Relaxed structures: GaAl6P7

One point defect at a time was put into GaAl6P7: P vacancy (site 3 of 7); Al-on-P antisite (site 7 of 7). The perfect cell has 42 atoms. Its lattice was held, and the atoms relaxed.

GaAl6P7 (Cm), relaxed in PBEsol (VASP):
{"group": "Cm", "cell": {"a": 6.696, "b": 3.866, "c": 22.2, "beta": 95.77}, "sites": [["Al", "2a", 0.0713, 0.5, 0.714], ["Al", "2a", 0.2143, 0.5, 0.1431], ["Al", "2a", 0.2856, 0, 0.857], ["Al", "2a", 0.357, 0.5, 0.5711], ["Al", "2a", 0.4288, 0, 0.2862], ["Al", "2a", 0.4999, 0.5, 0.0001], ["Ga", "2a", 0.1431, 0, 0.4286], ["P", "2a", 0.0356, 0.5, 0.6067], ["P", "2a", 0.1073, 0, 0.3218], ["P", "2a", 0.1785, 0.5, 0.0359], ["P", "2a", 0.2499, 0, 0.7498], ["P", "2a", 0.3215, 0.5, 0.464], ["P", "2a", 0.3929, 0, 0.1789], ["P", "2a", 0.4642, 0.5, 0.8928]]}

A neutral P vacancy (site 3 of 7) in GaAl6P7 (Cm), 42-atom cell, spin-polarized, relaxed in PBEsol (VASP):
41
Lattice="5.7989 -3.348 0 -5.7989 -3.348 0 1.933 -1.116 -22.0879" pbc="T T T"
P 0.014 -4.472 -19.747
P 3.878 -4.468 -19.74
P 1.942 -1.124 -19.74
Al 0.007 -6.699 -18.929
Al -1.927 -3.351 -18.931
Al 1.939 -3.353 -18.929
P -1.981 -3.32 -16.542
P 1.898 -3.323 -16.546
P 5.76 -3.33 -16.546
Al -1.97 -5.552 -15.735
Al 1.875 -5.547 -15.724
Al -0.043 -2.214 -15.735
P -2.01 -5.533 -13.352
P -0.079 -2.188 -13.352
P 1.807 -5.507 -13.336
Al -3.941 -4.399 -12.573
Al 3.772 -4.431 -12.573
Al -0.131 -4.388 -12.463
P -3.985 -4.372 -10.207
P 3.726 -4.407 -10.207
P -0.22 -4.337 -10.044
Ga 1.813 -3.254 -9.447
Ga 5.658 -3.291 -9.447
Ga -2.205 -3.191 -9.12
P 5.868 -3.481 -7.108
P 2.082 -3.341 -7.108
Al 2.218 -5.744 -6.671
Al -1.742 -5.501 -6.326
Al 0.027 -2.437 -6.326
P 2.086 -5.668 -4.198
P -1.82 -5.63 -3.972
P 0.1 -2.304 -3.972
Al 0.16 -4.556 -3.25
Al -3.756 -4.487 -3.233
Al 3.941 -4.547 -3.233
P 0.082 -4.511 -0.86
P -3.808 -4.492 -0.849
P 3.919 -4.5 -0.849
Al -1.867 -3.386 -0.049
Al 1.99 -3.378 -0.035
Al 0.054 -0.034 -0.035

A neutral Al-on-P antisite (site 7 of 7) in GaAl6P7 (Cm), 42-atom cell, relaxed in PBEsol (VASP):
42
Lattice="5.7989 -3.348 0 -5.7989 -3.348 0 1.933 -1.116 -22.0879" pbc="T T T"
Al 0.002 -4.465 -19.878
P 3.871 -4.462 -19.727
P 1.934 -1.122 -19.727
Al 5.805 -3.437 -18.807
Al -2.012 -3.302 -18.814
Al 2.013 -3.308 -18.807
P 5.801 -3.369 -16.462
P -1.947 -3.34 -16.468
P 1.952 -3.339 -16.462
Al -1.921 -5.575 -15.693
Al 1.926 -5.576 -15.693
Al 0.001 -2.245 -15.693
P -1.926 -5.575 -13.342
P 1.929 -5.578 -13.342
P -0.001 -2.24 -13.342
Al 0.002 -4.465 -12.56
Al 3.866 -4.463 -12.579
Al 1.932 -1.117 -12.579
P 0.001 -4.464 -10.217
P 3.864 -4.461 -10.231
P 1.929 -1.116 -10.231
Ga -1.937 -3.346 -9.472
Ga 1.933 -3.346 -9.458
Ga 5.797 -3.349 -9.458
P -1.935 -3.347 -7.134
P 1.933 -3.347 -7.114
P 5.798 -3.349 -7.114
Al -1.933 -5.572 -6.354
Al 1.937 -5.582 -6.354
Al -0.007 -2.236 -6.354
P -1.933 -5.556 -4.003
P 1.951 -5.59 -4.002
P -0.021 -2.244 -4.003
Al 0.025 -4.478 -3.228
Al 3.865 -4.433 -3.233
Al 1.906 -1.131 -3.233
P 0.036 -4.485 -0.876
P 3.865 -4.417 -0.882
P 1.892 -1.138 -0.882
Al -1.938 -3.345 -0.255
Al 1.932 -3.347 -0.043
Al 5.798 -3.348 -0.043
